Computed properties of Cr7Pb (I4/mmm)

Cr7Pb was built from Fe7Ga (I4/mmm) by replacing Fe by Cr, then replacing Ga by Pb.

How was it computed?
The geometry is from PBEsol (420 eV cutoff) under symmetry constraints.

Computing times, on virtual CPUs of a shared AMD EPYC server
Method | k-points | One run
PBEsol | 10×10×10 | 2.5 min on 1 CPU
r2SCAN | 10×10×10 | 81 s on 2 CPUs
PBEsol+DMFT (w2dynamics) | 10×10×10 | not given
One run is the wall time to compute the 8-atom cell from scratch, at fixed geometry with those k-points, plus any analysis of its bands, orbitals and charges, which differs between methods. DMFT's k-points and times are for primitive cells, which can have fewer atoms, and one run covers its bands and all the iterations of its loop.

Where are the atoms?
Tetragonal, I4/mmm (No. 139), with a = 4.108 Å, c = 12.204 Å
Cr 2a (0, 0, 0), 4e (0, 0, 0.2510), 8g (0, 1/2, 0.1401)
Pb 2b (0, 0, 1/2)

What does the calculation predict?
Method
PBEsol

Bulk Cr7Pb was computed with parallel spins. At its relaxed geometry under PBEsol, one antiparallel start ends about 35 meV per magnetic atom higher, and no other order was tried. The hybrid HSE06 in a DFT program has no result, as its electronic state failed the program's own checks. The hybrid HSE12 in a DFT program has no result, as its electronic state failed the program's own checks. Dynamical mean-field theory (PBEsol+DMFT in w2dynamics; U = 4.5 eV and J = 0.7 eV on Cr d) describes the paramagnet at 600 K. Such results depend on U and J. The paramagnet is a Fermi liquid. It has a mass enhancement of 1.5 and no large unscreened d moment.

What is known of its stability?
At 0 K, PBEsol finds no imaginary vibration at the zone centre. In PBEsol it is unstable against its elements.